Relaxed structures: CoNiGeSi

Films of CoNiGeSi with (001) faces were cut to different thicknesses. Each has the bulk's composition, and bare surfaces. Indices refer to the conventional cell of the ordered crystal (P21). The in-plane lattice was held at the bulk's, and all atoms relaxed.

The (001) surface of CoNiGeSi (P21), 4.6 Å film, relaxed in PBE (VASP):
8
Lattice="4.5764 0 0 0 4.5548 0 0 0 16.1721" pbc="T T F"
Ge 0.474 3.802 6.442
Co 2.736 2.97 6.766
Si 2.681 0.732 7.289
Ni 0.383 1.606 7.413
Ni 4.112 3.883 8.759
Si 1.814 3.009 8.883
Co 1.759 0.693 9.406
Ge 4.021 1.525 9.73

The (001) surface of CoNiGeSi (P21), 9.2 Å film, relaxed in PBE (VASP):
16
Lattice="4.5764 0 0 0 4.5548 0 0 0 20.7566" pbc="T T F"
Ge 0.48 3.744 6.346
Co 2.766 2.943 6.761
Si 2.684 0.683 7.247
Ni 0.504 1.609 7.475
Ni 4.103 3.937 8.735
Si 1.841 3.052 8.817
Ge 4.052 1.59 9.607
Co 1.746 0.662 9.724
Co 2.709 2.939 11.033
Ge 0.402 3.868 11.15
Si 2.613 0.775 11.94
Ni 0.351 1.659 12.022
Ni 3.951 3.886 13.281
Si 1.77 2.96 13.51
Co 1.689 0.666 13.995
Ge 3.975 1.467 14.41

The (001) surface of CoNiGeSi (P21), 13.8 Å film, relaxed in PBE (VASP):
24
Lattice="4.5764 0 0 0 4.5548 0 0 0 25.3411" pbc="T T F"
Ge 0.482 3.727 6.323
Co 2.775 2.93 6.758
Si 2.695 0.667 7.208
Ni 0.518 1.597 7.475
Ni 4.095 3.929 8.732
Si 1.837 3.055 8.802
Ge 4.038 1.592 9.589
Co 1.745 0.655 9.743
Co 2.7 2.926 11.083
Ge 0.369 3.854 11.086
Si 2.595 0.735 11.945
Ni 0.425 1.661 12.058
Ni 3.989 3.939 13.283
Si 1.819 3.012 13.396
Co 1.714 0.649 14.258
Ge 4.045 1.577 14.255
Co 2.669 2.932 15.598
Ge 0.376 3.869 15.752
Si 2.577 0.778 16.539
Ni 0.318 1.652 16.609
Ni 3.896 3.875 17.866
Si 1.718 2.945 18.134
Co 1.639 0.653 18.583
Ge 3.931 1.449 19.018
